Relaxed structures: GeSiO4

In GeSiO4, one Ge atom in 6 was replaced by Al, In or Sb. All runs used one cell of 36 atoms, in which the atoms and the lattice relaxed.

Al substituting for Ge in GeSiO4 (I41md), 1 in 6, relaxed in PBEsol (Quantum ESPRESSO):
36
Lattice="6.1023 0 0 0 6.0768 0 3.0511 3.0384 8.3487" pbc="T T T"
Al 0 3.038 0.001
Si 3.051 6.077 0.005
O 1.196 6.077 0.066
O 4.906 6.077 0.066
O 3.051 1.162 1.327
O 3.051 4.915 1.327
Ge 3.051 3.038 1.36
Si 6.102 6.077 1.403
O 6.102 1.839 1.458
O 6.102 4.238 1.458
Si 6.102 3.038 2.747
O 1.176 6.077 2.729
O 4.926 6.077 2.729
O 1.864 3.038 2.836
O 4.239 3.038 2.836
Ge 3.051 6.077 2.794
O 6.102 1.873 4.102
O 6.102 4.203 4.102
Si 3.051 3.038 4.168
O 3.051 4.89 4.243
Ge 6.102 6.077 4.184
O 3.051 7.264 4.243
O 4.226 3.038 5.488
O 7.978 3.038 5.488
Ge 6.102 3.038 5.554
Si 3.051 6.077 5.609
O 4.914 6.077 5.639
O 7.291 6.077 5.639
O 3.051 4.902 6.893
O 3.051 7.251 6.893
Ge 3.051 3.038 6.952
O 6.102 4.222 7.021
Si 6.102 6.077 6.991
O 6.102 7.932 7.021
O 4.921 6.077 8.277
O 7.283 6.077 8.277

In substituting for Ge in GeSiO4 (I41md), 1 in 6, spin-polarized, relaxed in PBEsol (Quantum ESPRESSO):
36
Lattice="6.2033 0 0 0 6.117 0 3.1016 3.0585 8.4633" pbc="T T T"
Si 3.102 0 0.001
In 6.203 3.059 0.013
O 1.19 6.117 0.071
O 5.013 6.117 0.071
O 3.102 1.162 1.34
O 3.102 4.955 1.34
Ge 3.102 3.059 1.397
Si 6.203 6.117 1.47
O 6.203 1.796 1.654
O 6.203 4.321 1.654
O 1.203 6.117 2.801
Ge 3.102 6.117 2.808
O 5 6.117 2.801
O 1.906 3.059 2.886
O 4.297 3.059 2.886
Si 6.203 3.059 2.869
O 6.203 1.892 4.201
Si 3.102 3.059 4.219
O 6.203 4.225 4.201
O 3.102 4.929 4.26
Ge 6.203 6.117 4.251
O 3.102 7.305 4.26
O 4.298 3.059 5.531
O 8.109 3.059 5.531
Si 3.102 6.117 5.604
Ge 6.203 3.059 5.653
O 5.008 6.117 5.703
O 7.398 6.117 5.703
O 3.102 4.888 6.816
O 3.102 7.347 6.816
Ge 3.102 3.059 7.014
O 6.203 4.238 7.114
Si 6.203 6.117 7.059
O 6.203 7.996 7.114
O 5.094 6.117 8.381
O 7.313 6.117 8.381
